Relaxed structures: Ca3Pd2Au7

Films of Ca3Pd2Au7 with (100) faces were cut to different thicknesses. Each has the bulk's composition, and bare surfaces. Indices refer to the conventional cell of the ordered crystal (C2/m). The in-plane lattice was held at the bulk's, and all atoms relaxed.

The (100) surface of Ca3Pd2Au7 (C2/m), 4.5 Å film, relaxed in r2SCAN:
12
Lattice="9.7355 0 0 0 5.5272 0 0 0 16.013" pbc="T T F"
Ca 5.464 2.764 6.576
Pd 1.082 0 6.794
Au 3.768 0 6.838
Au 8.483 1.441 6.813
Au 8.483 4.087 6.813
Au 6.466 0 8.006
Ca 1.598 2.764 8.006
Pd 2.115 0 9.219
Au 9.165 0 9.175
Au 4.45 1.441 9.2
Au 4.45 4.087 9.2
Ca 7.468 2.764 9.437

The (100) surface of Ca3Pd2Au7 (C2/m), 4.5 Å film, relaxed in PBEsol:
12
Lattice="9.6348 0 0 0 5.4872 0 0 0 16.013" pbc="T T F"
Ca 5.395 2.744 6.604
Pd 1.066 0 6.802
Au 8.386 1.43 6.791
Au 8.386 4.057 6.791
Au 3.727 0 6.897
Au 6.399 0 8.006
Ca 1.582 2.744 8.006
Au 9.072 0 9.116
Pd 2.098 0 9.211
Au 4.413 1.43 9.222
Au 4.413 4.057 9.222
Ca 7.404 2.744 9.409

The (100) surface of Ca3Pd2Au7 (C2/m), 9.0 Å film, relaxed in r2SCAN:
24
Lattice="9.7355 0 0 0 5.5272 0 0 0 20.5017" pbc="T T F"
Au 8.448 1.447 6.595
Ca 5.398 2.764 6.555
Au 8.448 4.081 6.595
Pd 1.064 0 6.851
Au 3.684 0 7.063
Au 6.398 0 7.8
Ca 1.596 2.764 8.084
Au 9.033 0 8.952
Ca 7.702 2.764 9.263
Au 4.521 1.402 9.355
Au 4.521 4.125 9.355
Pd 2.083 0 9.5
Pd 2.712 2.764 11.002
Au 0.275 1.362 11.147
Au 0.275 4.165 11.147
Ca 6.829 0 11.239
Au 5.498 2.764 11.549
Ca 3.2 0 12.418
Au 8.133 2.764 12.702
Au 1.112 2.764 13.439
Pd 3.731 2.764 13.651
Ca 9.133 0 13.946
Au 6.083 1.317 13.907
Au 6.083 4.21 13.907

The (100) surface of Ca3Pd2Au7 (C2/m), 9.0 Å film, relaxed in PBEsol:
24
Lattice="9.6348 0 0 0 5.4872 0 0 0 20.5017" pbc="T T F"
Au 8.362 1.435 6.62
Ca 5.34 2.744 6.6
Au 8.362 4.052 6.62
Pd 1.054 0 6.86
Au 3.647 0 7.109
Au 6.337 0 7.831
Ca 1.567 2.744 8.106
Au 8.952 0 8.946
Ca 7.615 2.744 9.275
Au 4.478 1.391 9.374
Au 4.478 4.096 9.374
Pd 2.062 0 9.496
Pd 2.684 2.744 11.006
Au 0.268 1.352 11.127
Au 0.268 4.135 11.127
Ca 6.765 0 11.227
Au 5.428 2.744 11.556
Ca 3.179 0 12.396
Au 8.043 2.744 12.671
Au 1.098 2.744 13.393
Pd 3.692 2.744 13.642
Ca 9.041 0 13.901
Au 6.019 1.308 13.882
Au 6.019 4.179 13.882

The (100) surface of Ca3Pd2Au7 (C2/m), 13.5 Å film, relaxed in r2SCAN:
36
Lattice="9.7355 0 0 0 5.5272 0 0 0 24.9905" pbc="T T F"
Ca 5.349 2.764 6.541
Au 8.425 1.449 6.56
Au 8.425 4.078 6.56
Pd 1.055 0 6.813
Au 3.677 0 7.078
Au 6.372 0 7.768
Ca 1.537 2.764 8.062
Au 9.001 0 8.892
Ca 7.636 2.764 9.218
Pd 2.094 0 9.442
Au 4.538 1.397 9.397
Au 4.538 4.13 9.397
Au 0.281 1.37 11.028
Pd 2.701 2.764 11.001
Au 0.281 4.157 11.028
Ca 6.797 0 11.201
Au 5.366 2.764 11.661
Ca 3.197 0 12.495
Au 8.065 2.764 12.495
Au 1.028 2.764 13.33
Ca 9.333 0 13.79
Au 6.113 1.37 13.962
Pd 3.693 2.764 13.989
Au 6.113 4.157 13.962
Pd 4.3 0 15.549
Au 1.856 1.397 15.593
Au 1.856 4.13 15.593
Ca 8.494 2.764 15.773
Au 7.129 0 16.098
Ca 4.857 2.764 16.929
Au 0.022 0 17.223
Au 2.717 0 17.913
Pd 5.338 0 18.178
Au 7.704 1.449 18.431
Ca 1.045 2.764 18.45
Au 7.704 4.078 18.431

The (100) surface of Ca3Pd2Au7 (C2/m), 13.5 Å film, relaxed in PBEsol:
36
Lattice="9.6348 0 0 0 5.4872 0 0 0 24.9905" pbc="T T F"
Au 8.353 1.437 6.601
Ca 5.309 2.744 6.607
Au 8.353 4.05 6.601
Pd 1.059 0 6.84
Au 3.651 0 7.141
Au 6.33 0 7.825
Ca 1.53 2.744 8.095
Au 8.939 0 8.904
Ca 7.569 2.744 9.248
Au 4.502 1.387 9.428
Au 4.502 4.1 9.428
Pd 2.078 0 9.471
Au 0.273 1.359 11.041
Pd 2.668 2.744 11.004
Au 0.273 4.128 11.041
Ca 6.74 0 11.208
Au 5.304 2.744 11.675
Ca 3.164 0 12.495
Au 7.981 2.744 12.495
Au 1.024 2.744 13.316
Ca 9.222 0 13.783
Au 6.054 1.359 13.949
Au 6.054 4.128 13.949
Pd 3.659 2.744 13.986
Pd 4.249 0 15.52
Au 1.826 1.387 15.563
Au 1.826 4.1 15.563
Ca 8.393 2.744 15.742
Au 7.024 0 16.086
Ca 4.798 2.744 16.896
Au 9.633 0 17.165
Au 2.677 0 17.85
Pd 5.269 0 18.151
Au 7.61 1.437 18.39
Ca 1.019 2.744 18.383
Au 7.61 4.05 18.39
